Relaxed structures: TiTa2C3

In TiTa2C3, a fraction x of the Ti atoms was replaced by Nb. Every composition used one cell of 12 atoms with 2 of these sites, and the atoms and the lattice relaxed.

TiTa2C3 (C2/m), relaxed in r2SCAN (our DFT code):
{"group": "C2/m", "cell": {"a": 5.414, "b": 9.379, "c": 3.128, "beta": 125.28}, "sites": [["C", "2d", 0, 0.5, 0.5], ["C", "4h", 0, 0.1646, 0.5], ["Ta", "4g", 0, 0.3352, 0], ["Ti", "2a", 0, 0, 0]]}

TiTa2C3 (C2/m), relaxed in PBEsol (our DFT code):
{"group": "C2/m", "cell": {"a": 5.383, "b": 9.322, "c": 3.11, "beta": 125.28}, "sites": [["C", "2d", 0, 0.5, 0.5], ["C", "4h", 0, 0.1641, 0.5], ["Ta", "4g", 0, 0.3348, 0], ["Ti", "2a", 0, 0, 0]]}

TiTa2C3 (C2/m), relaxed in TM (VASP):
{"group": "C2/m", "cell": {"a": 5.402, "b": 9.356, "c": 3.12, "beta": 125.27}, "sites": [["C", "2d", 0, 0.5, 0.5], ["C", "4h", 0, 0.1641, 0.5], ["Ta", "4g", 0, 0.3348, 0], ["Ti", "2a", 0, 0, 0]]}

TiTa2C3 (C2/m), relaxed in r2SCAN+SOC (our DFT code):
{"group": "C2/m", "cell": {"a": 5.412, "b": 9.376, "c": 3.127, "beta": 125.28}, "sites": [["C", "2d", 0, 0.5, 0.5], ["C", "4h", 0, 0.1647, 0.5], ["Ta", "4g", 0, 0.3352, 0], ["Ti", "2a", 0, 0, 0]]}

TiTa2C3 (started in C2/m), relaxed in HSE06 (our DFT code):
{"group": "Immm", "cell": {"a": 3.115, "b": 4.404, "c": 9.343}, "sites": [["C", "2d", 0, 0.5, 0], ["C", "4j", 0, 0.5, 0.3363], ["Ta", "4i", 0, 0, 0.3354], ["Ti", "2a", 0, 0, 0]]}

TiTa2C3 (started in C2/m), relaxed in HSE12 (our DFT code):
{"group": "Immm", "cell": {"a": 3.112, "b": 4.399, "c": 9.332}, "sites": [["C", "2d", 0, 0.5, 0], ["C", "4j", 0, 0.5, 0.3366], ["Ta", "4i", 0, 0, 0.3356], ["Ti", "2a", 0, 0, 0]]}

TiTa2C3 (C2/m), relaxed in optB88-vdW (CP2K):
{"group": "C2/m", "cell": {"a": 5.414, "b": 9.381, "c": 3.129, "beta": 125.29}, "sites": [["C", "2d", 0, 0.5, 0.5], ["C", "4h", 0, 0.165, 0.5], ["Ta", "4g", 0, 0.3352, 0], ["Ti", "2a", 0, 0, 0]]}

TiNbTa4C6 (C2/m), relaxed in PBEsol (our DFT code):
{"group": "C2/m", "cell": {"a": 5.414, "b": 9.378, "c": 5.41, "beta": 109.43}, "sites": [["C", "4i", 0.2461, 0.5, 0.254], ["C", "8j", 0.247, 0.3336, 0.7478], ["Nb", "2a", 0, 0, 0], ["Ta", "4g", 0, 0.3351, 0], ["Ta", "4h", 0, 0.166, 0.5], ["Ti", "2d", 0, 0.5, 0.5]]}

TiNbTa4C6 (C2/m), relaxed in TM (VASP):
{"group": "C2/m", "cell": {"a": 5.43, "b": 9.407, "c": 5.427, "beta": 109.43}, "sites": [["C", "4i", 0.2461, 0.5, 0.254], ["C", "8j", 0.247, 0.3336, 0.7478], ["Nb", "2a", 0, 0, 0], ["Ta", "4g", 0, 0.335, 0], ["Ta", "4h", 0, 0.166, 0.5], ["Ti", "2d", 0, 0.5, 0.5]]}

TiNbTa4C6 (C2/m), relaxed in r2SCAN+SOC (our DFT code):
{"group": "C2/m", "cell": {"a": 5.442, "b": 9.431, "c": 5.44, "beta": 109.41}, "sites": [["C", "4i", 0.246, 0.5, 0.2543], ["C", "8j", 0.2471, 0.333, 0.748], ["Nb", "2a", 0, 0, 0], ["Ta", "4g", 0, 0.3356, 0], ["Ta", "4h", 0, 0.1659, 0.5], ["Ti", "2d", 0, 0.5, 0.5]]}

TiNbTa4C6 (C2/m), relaxed in HSE06 (our DFT code):
{"group": "C2/m", "cell": {"a": 5.422, "b": 9.397, "c": 5.42, "beta": 109.4}, "sites": [["C", "4i", 0.2456, 0.5, 0.2548], ["C", "8j", 0.2468, 0.3337, 0.7479], ["Nb", "2a", 0, 0, 0], ["Ta", "4g", 0, 0.3355, 0], ["Ta", "4h", 0, 0.1659, 0.5], ["Ti", "2d", 0, 0.5, 0.5]]}

TiNbTa4C6 (C2/m), relaxed in HSE12 (our DFT code):
{"group": "C2/m", "cell": {"a": 5.415, "b": 9.387, "c": 5.414, "beta": 109.39}, "sites": [["C", "4i", 0.2454, 0.5, 0.2551], ["C", "8j", 0.2466, 0.3338, 0.7479], ["Nb", "2a", 0, 0, 0], ["Ta", "4g", 0, 0.3357, 0], ["Ta", "4h", 0, 0.1658, 0.5], ["Ti", "2d", 0, 0.5, 0.5]]}

TiNbTa4C6 (C2/m), relaxed in optB88-vdW (CP2K):
{"group": "C2/m", "cell": {"a": 5.445, "b": 9.438, "c": 5.443, "beta": 109.42}, "sites": [["C", "4i", 0.2459, 0.5, 0.2543], ["C", "8j", 0.247, 0.3325, 0.7479], ["Nb", "2a", 0, 0, 0], ["Ta", "4g", 0, 0.3356, 0], ["Ta", "4h", 0, 0.1658, 0.5], ["Ti", "2d", 0, 0.5, 0.5]]}

NbTa2C3 (C2/m), relaxed in r2SCAN (our DFT code):
{"group": "C2/m", "cell": {"a": 5.47, "b": 9.485, "c": 3.16, "beta": 125.26}, "sites": [["C", "2d", 0, 0.5, 0.5], ["C", "4h", 0, 0.1696, 0.5], ["Nb", "2a", 0, 0, 0], ["Ta", "4g", 0, 0.3349, 0]]}

NbTa2C3 (C2/m), relaxed in TM (VASP):
{"group": "C2/m", "cell": {"a": 5.454, "b": 9.456, "c": 3.151, "beta": 125.25}, "sites": [["C", "2d", 0, 0.5, 0.5], ["C", "4h", 0, 0.169, 0.5], ["Nb", "2a", 0, 0, 0], ["Ta", "4g", 0, 0.3348, 0]]}

NbTa2C3 (C2/m), relaxed in r2SCAN+SOC (our DFT code):
{"group": "C2/m", "cell": {"a": 5.469, "b": 9.483, "c": 3.159, "beta": 125.26}, "sites": [["C", "2d", 0, 0.5, 0.5], ["C", "4h", 0, 0.1697, 0.5], ["Nb", "2a", 0, 0, 0], ["Ta", "4g", 0, 0.3349, 0]]}

NbTa2C3 (C2/m), relaxed in HSE06 (our DFT code):
{"group": "C2/m", "cell": {"a": 5.448, "b": 9.445, "c": 3.148, "beta": 125.26}, "sites": [["C", "2d", 0, 0.5, 0.5], ["C", "4h", 0, 0.1691, 0.5], ["Nb", "2a", 0, 0, 0], ["Ta", "4g", 0, 0.3349, 0]]}
